Triclinic Ba8Rh2AsP from first principles

This crystal was built from Ba4RhP (C2/m) by replacing 50% of the P by As in an ordered pattern.

PBEsol: plane-wave DFT (GPAW), gave the structure
PET-OMat-S: machine-learned potential, relaxed for itself
r2SCAN: meta-GGA DFT (VASP), at the PBEsol geometry

Computing times, on virtual CPUs of a shared Intel Xeon server
Method | k-points | One run
PBEsol (GPAW) | 4×4×4 | 3.6 min on 8 CPUs
r2SCAN (VASP) | 4×4×4 | not given
PET-OMat-S | n/a | under 1 s on 1 CPU
One run is the wall time to compute the 12-atom cell from scratch, at fixed geometry with those k-points, plus any analysis of its bands, orbitals and charges, which differs between methods.

The formation energy's elemental references include orthorhombic P. The density of states is a broadened average over interpolated bands, and can be 20% or more from the value at the Fermi level itself. The k-mesh alone can make changes of about 3% in the density of states, so its trend here is hardly resolved.

data_Ba8Rh2AsP
_symmetry_space_group_name_H-M 'P-1'
_symmetry_Int_Tables_number 2
_cell_length_a 8.027
_cell_length_b 9.086
_cell_length_c 9.179
_cell_angle_alpha 60.35
_cell_angle_beta 73.18
_cell_angle_gamma 73.8
loop_
_atom_site_label
_atom_site_fract_x
_atom_site_fract_y
_atom_site_fract_z
As1 0 0 0.5
P1 0 0.5 0.5
Rh1 0 0 0
Rh2 0 0.5 0
Ba1 0.215 0.1287 0.6444
Ba2 0.2148 0.6208 0.6443
Ba3 0.2169 0.1352 0.1226
Ba4 0.2159 0.6325 0.1284

Property | Method and value
Formation energy (eV/atom) | PBEsol gives −0.462, PET-OMat-S gives −0.495
Volume per atom (Å³) | PBEsol gives 45.79, PET-OMat-S gives 48.35
Bulk modulus (GPa) | PET-OMat-S gives 13
Density of states within 0.4 eV of E_F (states/eV per atom) | PBEsol gives 0.71, r2SCAN gives 0.64

It has no band gap in PBEsol.

At 0 K, PET-OMat-S finds it unstable, with imaginary vibration in a supercell of 24 atoms (down to 30i cm⁻¹).